Relaxed structures: Zn3WN4

In Zn3WN4, every Zn atom was replaced by Cd or Hg. Each began in the structure of Zn3WN4, and the atoms and the lattice relaxed within its symmetry.

Hg3WN4 (I-42m), relaxed in r2SCAN (VASP):
{"group": "I-42m", "cell": {"a": 5.093, "c": 9.981}, "sites": [["Hg", "2a", 0, 0, 0], ["Hg", "4d", 0, 0.5, 0.25], ["N", "8i", 0.2139, 0.2139, 0.6082], ["W", "2b", 0, 0, 0.5]]}
